Relaxed structures: BaIr2Ga3

In BaIr2Ga3, one Ga atom in 12 (6-fold site) was replaced by Al or In. All runs used one cell of 24 atoms, in which the atoms and the lattice relaxed.

BaIr2Ga3 (Cmcm), relaxed in r2SCAN (VASP):
{"group": "Cmcm", "cell": {"a": 10.647, "b": 7.765, "c": 5.688}, "sites": [["Ba", "4c", 0, 0.152, 0.25], ["Ga", "4c", 0, 0.4233, 0.75], ["Ga", "8g", 0.1991, 0.2197, 0.75], ["Ir", "8e", 0.192, 0.5, 0]]}

BaIr2Ga3 (Cmcm), relaxed in PBEsol (VASP):
{"group": "Cmcm", "cell": {"a": 10.534, "b": 7.766, "c": 5.642}, "sites": [["Ba", "4c", 0, 0.1525, 0.25], ["Ga", "4c", 0, 0.4274, 0.75], ["Ga", "8g", 0.1972, 0.2197, 0.75], ["Ir", "8e", 0.1937, 0.5, 0]]}

Al substituting for Ga (6-fold site) in BaIr2Ga3 (Cmcm), 1 in 12, relaxed in r2SCAN (VASP):
{"group": "Imm2", "cell": {"a": 10.621, "b": 11.353, "c": 7.791}, "sites": [["Al", "2a", 0, 0, 0.5684], ["Ba", "2a", 0, 0, 0.1459], ["Ba", "2b", 0, 0.5, 0.154], ["Ba", "4d", 0, 0.2506, 0.8486], ["Ga", "2b", 0, 0.5, 0.5764], ["Ga", "4c", 0.1971, 0, 0.7807], ["Ga", "4c", 0.2002, 0.5, 0.7794], ["Ga", "4d", 0, 0.2481, 0.4258], ["Ga", "8e", 0.1987, 0.2502, 0.2205], ["Ir", "8e", 0.1924, 0.1245, 0.5006], ["Ir", "8e", 0.1924, 0.3748, 0.5005]]}

Al substituting for Ga (6-fold site) in BaIr2Ga3 (Cmcm), 1 in 12, relaxed in PBEsol (VASP):
{"group": "Imm2", "cell": {"a": 10.508, "b": 11.265, "c": 7.792}, "sites": [["Al", "2b", 0, 0.5, 0.5649], ["Ba", "2a", 0, 0, 0.1541], ["Ba", "2b", 0, 0.5, 0.1466], ["Ba", "4d", 0, 0.2496, 0.8482], ["Ga", "2a", 0, 0, 0.5718], ["Ga", "4c", 0.1953, 0.5, 0.7807], ["Ga", "4c", 0.1981, 0, 0.7793], ["Ga", "4d", 0, 0.2519, 0.4302], ["Ga", "8e", 0.1966, 0.2499, 0.2205], ["Ir", "8e", 0.1941, 0.1252, 0.5004], ["Ir", "8e", 0.1945, 0.3755, 0.5006]]}

In substituting for Ga (6-fold site) in BaIr2Ga3 (Cmcm), 1 in 12, relaxed in r2SCAN (VASP):
{"group": "Imm2", "cell": {"a": 10.788, "b": 11.412, "c": 7.777}, "sites": [["Ba", "2a", 0, 0, 0.1517], ["Ba", "2b", 0, 0.5, 0.1471], ["Ba", "4d", 0, 0.2477, 0.8496], ["Ga", "2a", 0, 0, 0.5759], ["Ga", "4c", 0.1983, 0, 0.7776], ["Ga", "4c", 0.2105, 0.5, 0.7797], ["Ga", "4d", 0, 0.2551, 0.4224], ["Ga", "8e", 0.1994, 0.2508, 0.2204], ["In", "2b", 0, 0.5, 0.5908], ["Ir", "8e", 0.1878, 0.1258, 0.5011], ["Ir", "8e", 0.2007, 0.3731, 0.4975]]}

In substituting for Ga (6-fold site) in BaIr2Ga3 (Cmcm), 1 in 12, relaxed in PBEsol (VASP):
{"group": "Imm2", "cell": {"a": 10.676, "b": 11.319, "c": 7.778}, "sites": [["Ba", "2a", 0, 0, 0.1512], ["Ba", "2b", 0, 0.5, 0.1476], ["Ba", "4d", 0, 0.2482, 0.8492], ["Ga", "2a", 0, 0, 0.5709], ["Ga", "4c", 0.1964, 0, 0.7775], ["Ga", "4c", 0.2098, 0.5, 0.7791], ["Ga", "4d", 0, 0.2551, 0.4269], ["Ga", "8e", 0.1972, 0.251, 0.2203], ["In", "2b", 0, 0.5, 0.5878], ["Ir", "8e", 0.1895, 0.126, 0.5012], ["Ir", "8e", 0.2023, 0.3732, 0.4977]]}
